Relaxed structures: Tl2O

Sheets with different numbers of (0001) layers were taken from layered Tl2O, stacked as in the bulk. Each sheet stands free in vacuum, and its atoms and in-plane lattice relaxed.

Tl2O (R-3m), relaxed in PBE+D3(BJ) (Quantum ESPRESSO):
{"group": "R-3m", "cell": {"a": 3.566, "c": 37.606}, "sites": [["O", "6c", 0, 0, 0.4166], ["Tl", "6c", 0, 0, 0.1234], ["Tl", "6c", 0, 0, 0.2904]]}

A sheet of Tl2O (R-3m), 1 layer, relaxed in PBE+D3(BJ) (Quantum ESPRESSO):
3
Lattice="3.543 0 0 -1.7715 3.0683 0 0 0 16.0248" pbc="T T F"
Tl 0 2.046 6.477
O 1.772 1.023 8.014
Tl 0 0 9.551

A sheet of Tl2O (R-3m), 2 layers, relaxed in PBE+D3(BJ) (Quantum ESPRESSO):
6
Lattice="3.5504 0 0 -1.7752 3.0748 0 0 0 22.3112" pbc="T T F"
Tl 0 2.05 6.428
O 1.775 1.025 7.962
Tl 0 0 9.484
Tl 0 2.05 12.827
O 1.775 1.025 14.349
Tl 0 0 15.883

A sheet of Tl2O (R-3m), 4 layers, relaxed in PBE+D3(BJ) (Quantum ESPRESSO):
12
Lattice="3.555 0 0 -1.7775 3.0787 0 0 0 34.8595" pbc="T T F"
Tl 0 2.052 6.405
O 1.777 1.026 7.937
Tl 0 0 9.455
Tl 0 2.052 12.759
O 1.777 1.026 14.274
Tl 0 0 15.799
Tl 1.777 1.026 19.061
O 0 0 20.585
Tl 0 2.052 22.1
Tl 1.777 1.026 25.404
O 0 0 26.922
Tl 0 2.052 28.454
